Relaxed structures: InSb

In InSb, every Sb atom was replaced by N, P or As. Each began in the structure of InSb, and the atoms and the lattice relaxed within its symmetry.

InN (P63mc), relaxed in PBEsol (VASP):
{"group": "P6_3mc", "cell": {"a": 3.539, "c": 5.717}, "sites": [["In", "2b", "1/3", "2/3", 0.0144], ["N", "2b", "1/3", "2/3", 0.6356]]}

InAs (P63mc), relaxed in PBEsol (VASP):
{"group": "P6_3mc", "cell": {"a": 4.298, "c": 7.062}, "sites": [["As", "2b", "1/3", "2/3", 0.6378], ["In", "2b", "1/3", "2/3", 0.0122]]}

InAs (P63mc), held on the lattice of InSb, relaxed in PBEsol (VASP):
{"group": "P6_3mc", "cell": {"a": 4.599, "c": 7.566}, "sites": [["As", "2b", "1/3", "2/3", 0.6374], ["In", "2b", "1/3", "2/3", 0.0126]]}
